Computed properties of LiAuH2O2 (Pm)

LiAuH2O2 was modelled from NaAgH2O2 (Pm; itself made from NaOH by substitution) by replacing Ag by Au, then replacing Na by Li.

We optimised the atoms and lattice with plane-wave PBEsol in VASP, keeping the symmetry.

Computing times, on virtual CPUs of a shared server
Method | k-points | One run
PBEsol (VASP) | 12×10×6 | 2 min on 1 CPU
One run is the wall time to compute the 6-atom cell from scratch, at fixed geometry with those k-points, plus any analysis of its bands, orbitals and charges, which differs between methods.

The cell's proportions changed by 45% as it relaxed. A machine-learned potential finds that this structure, once disturbed, distorts and gains at least 167 meV per atom. The density of states is a broadened average over interpolated bands, and can be 20% or more from the value at the Fermi level itself.

The crystal is monoclinic (Pm). Its primitive cell in extended XYZ format, in Å:
6
Lattice="3.7624 0 -0.4183 0 3.0288 0 -2.5633 0 5.6105" pbc="T T T"
H -0.727 0 2.142
H 2.051 1.514 2.937
O -1.625 1.514 4.346
O 2.158 0 1.279
Li 1.419 1.514 0.59
Au 0.322 0 4.282

Property | PBEsol
Formation energy (eV/atom) | −0.784
Volume per atom (Å³) | 10.11
Density of states at E_F (states/eV per atom) | 0.09

It has no band gap in PBEsol, and the states at the Fermi level are mainly Au d and O p. Local-orbital PBE+D3 in the program CP2K has no result, as its relaxation didn't settle in 14 steps. Local-orbital LDA in the program SIESTA has no result, as it relaxes the parent to another structure.